Relaxed structures: W4Mo2Ir3Ag3

Biaxial strain was applied to W4Mo2Ir3Ag3 in the (001) plane. Positive strain is tensile. Indices refer to the conventional cell of the ordered crystal (Pm). The atoms and the rest of the lattice relaxed, so that the only stress is the imposed one.

W4Mo2Ir3Ag3 (Pm), relaxed in rSCAN (VASP):
{"group": "Pm", "cell": {"a": 4.936, "b": 4.497, "c": 8.292, "beta": 90.0}, "sites": [["Ag", "1a", 0.344, 0, 0.5], ["Ag", "1b", 0.6574, 0.5, 0.1655], ["Ag", "1b", 0.6611, 0.5, 0.5015], ["Ir", "1a", 0.3299, 0, 0.8352], ["Ir", "1a", 0.3326, 0, 0.1669], ["Ir", "1b", 0.6704, 0.5, 0.8329], ["Mo", "1b", 0.1622, 0.5, 0.6747], ["Mo", "1b", 0.1638, 0.5, 0.0002], ["W", "1a", 0.8304, 0, 0.9936], ["W", "1a", 0.8418, 0, 0.6753], ["W", "1a", 0.8489, 0, 0.3274], ["W", "1b", 0.1575, 0.5, 0.3267]]}

W4Mo2Ir3Ag3 (Pm), -1% biaxial strain in the (001) plane, relaxed in r2SCAN (VASP):
{"group": "Pm", "cell": {"a": 4.894, "b": 4.463, "c": 8.39, "beta": 90.0}, "sites": [["Ag", "1a", 0.3416, 0, 0.5002], ["Ag", "1b", 0.6592, 0.5, 0.1643], ["Ag", "1b", 0.6624, 0.5, 0.5023], ["Ir", "1a", 0.3295, 0, 0.836], ["Ir", "1a", 0.3322, 0, 0.1663], ["Ir", "1b", 0.6702, 0.5, 0.8329], ["Mo", "1b", 0.1648, 0.5, 0.6762], ["Mo", "1b", 0.165, 0.5, 0.9996], ["W", "1a", 0.83, 0, 0.9934], ["W", "1a", 0.8402, 0, 0.6756], ["W", "1a", 0.8447, 0, 0.327], ["W", "1b", 0.1602, 0.5, 0.3262]]}

W4Mo2Ir3Ag3 (Pm), -1% biaxial strain in the (001) plane, relaxed in PBEsol (VASP):
{"group": "Pm", "cell": {"a": 4.855, "b": 4.44, "c": 8.339, "beta": 90.03}, "sites": [["Ag", "1a", 0.3398, 0, 0.5002], ["Ag", "1b", 0.6602, 0.5, 0.1642], ["Ag", "1b", 0.6634, 0.5, 0.5027], ["Ir", "1a", 0.3296, 0, 0.8358], ["Ir", "1a", 0.3315, 0, 0.1661], ["Ir", "1b", 0.6702, 0.5, 0.833], ["Mo", "1b", 0.166, 0.5, 0.6752], ["Mo", "1b", 0.1663, 0.5, 0.9992], ["W", "1a", 0.8295, 0, 0.9942], ["W", "1a", 0.8391, 0, 0.6746], ["W", "1a", 0.8427, 0, 0.3279], ["W", "1b", 0.1617, 0.5, 0.3269]]}

W4Mo2Ir3Ag3 (Pm), -2% biaxial strain in the (001) plane, relaxed in r2SCAN (VASP):
{"group": "Pm", "cell": {"a": 4.845, "b": 4.418, "c": 8.479, "beta": 90.01}, "sites": [["Ag", "1a", 0.3391, 0, 0.4997], ["Ag", "1b", 0.661, 0.5, 0.8368], ["Ag", "1b", 0.6644, 0.5, 0.497], ["Ir", "1a", 0.3287, 0, 0.163], ["Ir", "1a", 0.3309, 0, 0.8344], ["Ir", "1b", 0.6708, 0.5, 0.1671], ["Mo", "1b", 0.1657, 0.5, 0.0006], ["Mo", "1b", 0.1668, 0.5, 0.3225], ["W", "1a", 0.8294, 0, 0.0073], ["W", "1a", 0.8388, 0, 0.3235], ["W", "1a", 0.842, 0, 0.6737], ["W", "1b", 0.1623, 0.5, 0.6744]]}

W4Mo2Ir3Ag3 (Pm), -2% biaxial strain in the (001) plane, relaxed in PBEsol (VASP):
{"group": "Pm", "cell": {"a": 4.806, "b": 4.395, "c": 8.427, "beta": 90.01}, "sites": [["Ag", "1a", 0.3376, 0, 0.5003], ["Ag", "1b", 0.662, 0.5, 0.1631], ["Ag", "1b", 0.6652, 0.5, 0.5034], ["Ir", "1a", 0.3288, 0, 0.8368], ["Ir", "1a", 0.3303, 0, 0.1654], ["Ir", "1b", 0.671, 0.5, 0.833], ["Mo", "1b", 0.1669, 0.5, 0.999], ["Mo", "1b", 0.1679, 0.5, 0.6764], ["W", "1a", 0.8289, 0, 0.9936], ["W", "1a", 0.8378, 0, 0.6755], ["W", "1a", 0.8399, 0, 0.3272], ["W", "1b", 0.1637, 0.5, 0.3263]]}

W4Mo2Ir3Ag3 (Pm), -3% biaxial strain in the (001) plane, relaxed in r2SCAN (VASP):
{"group": "Pm", "cell": {"a": 4.795, "b": 4.373, "c": 8.592, "beta": 90.01}, "sites": [["Ag", "1a", 0.336, 0, 0.4995], ["Ag", "1b", 0.6629, 0.5, 0.8382], ["Ag", "1b", 0.667, 0.5, 0.4963], ["Ir", "1a", 0.3279, 0, 0.1616], ["Ir", "1a", 0.3295, 0, 0.8354], ["Ir", "1b", 0.6718, 0.5, 0.1668], ["Mo", "1b", 0.1663, 0.5, 0.0011], ["Mo", "1b", 0.1694, 0.5, 0.3207], ["W", "1a", 0.8287, 0, 0.008], ["W", "1a", 0.8371, 0, 0.322], ["W", "1a", 0.8388, 0, 0.6748], ["W", "1b", 0.1645, 0.5, 0.6755]]}

W4Mo2Ir3Ag3 (Pm), -3% biaxial strain in the (001) plane, relaxed in PBEsol (VASP):
{"group": "Pm", "cell": {"a": 4.757, "b": 4.35, "c": 8.537, "beta": 90.01}, "sites": [["Ag", "1a", 0.3348, 0, 0.5004], ["Ag", "1b", 0.6639, 0.5, 0.1618], ["Ag", "1b", 0.6675, 0.5, 0.5041], ["Ir", "1a", 0.3279, 0, 0.8381], ["Ir", "1a", 0.3289, 0, 0.1643], ["Ir", "1b", 0.6721, 0.5, 0.8333], ["Mo", "1b", 0.1675, 0.5, 0.9986], ["Mo", "1b", 0.1702, 0.5, 0.678], ["W", "1a", 0.8282, 0, 0.993], ["W", "1a", 0.8363, 0, 0.6768], ["W", "1a", 0.8369, 0, 0.3262], ["W", "1b", 0.166, 0.5, 0.3254]]}

W4Mo2Ir3Ag3 (Pm), -3% biaxial strain in the (001) plane, relaxed in rSCAN (VASP):
{"group": "Pm", "cell": {"a": 4.789, "b": 4.363, "c": 8.566, "beta": 90.04}, "sites": [["Ag", "1a", 0.3365, 0, 0.4998], ["Ag", "1b", 0.6629, 0.5, 0.8377], ["Ag", "1b", 0.6672, 0.5, 0.4966], ["Ir", "1a", 0.3277, 0, 0.1618], ["Ir", "1a", 0.329, 0, 0.8351], ["Ir", "1b", 0.6721, 0.5, 0.1668], ["Mo", "1b", 0.1658, 0.5, 0.0006], ["Mo", "1b", 0.1684, 0.5, 0.3212], ["W", "1a", 0.8285, 0, 0.0084], ["W", "1a", 0.8375, 0, 0.3216], ["W", "1a", 0.841, 0, 0.6751], ["W", "1b", 0.1635, 0.5, 0.6752]]}

W4Mo2Ir3Ag3 (Pm), -3% biaxial strain in the (001) plane, other dimensions held, relaxed in r2SCAN (VASP):
{"group": "Pm", "cell": {"a": 4.795, "b": 4.373, "c": 8.317, "beta": 90.02}, "sites": [["Ag", "1a", 0.3401, 0, 0.5004], ["Ag", "1b", 0.6614, 0.5, 0.1642], ["Ag", "1b", 0.6625, 0.5, 0.5024], ["Ir", "1a", 0.3294, 0, 0.8358], ["Ir", "1a", 0.3327, 0, 0.1663], ["Ir", "1b", 0.6699, 0.5, 0.833], ["Mo", "1b", 0.1659, 0.5, 0.6747], ["Mo", "1b", 0.166, 0.5, 0.9994], ["W", "1a", 0.8296, 0, 0.9941], ["W", "1a", 0.8388, 0, 0.6742], ["W", "1a", 0.8413, 0, 0.3283], ["W", "1b", 0.1624, 0.5, 0.3273]]}

W4Mo2Ir3Ag3 (Pm), -3% biaxial strain in the (001) plane, other dimensions held, relaxed in PBEsol (VASP):
{"group": "Pm", "cell": {"a": 4.757, "b": 4.35, "c": 8.267, "beta": 90.05}, "sites": [["Ag", "1a", 0.3387, 0, 0.5004], ["Ag", "1b", 0.6622, 0.5, 0.1641], ["Ag", "1b", 0.6633, 0.5, 0.5027], ["Ir", "1a", 0.3295, 0, 0.8357], ["Ir", "1a", 0.332, 0, 0.1661], ["Ir", "1b", 0.67, 0.5, 0.833], ["Mo", "1b", 0.1669, 0.5, 0.6739], ["Mo", "1b", 0.1671, 0.5, 0.9991], ["W", "1a", 0.8293, 0, 0.9948], ["W", "1a", 0.8378, 0, 0.6733], ["W", "1a", 0.8396, 0, 0.3289], ["W", "1b", 0.1637, 0.5, 0.328]]}
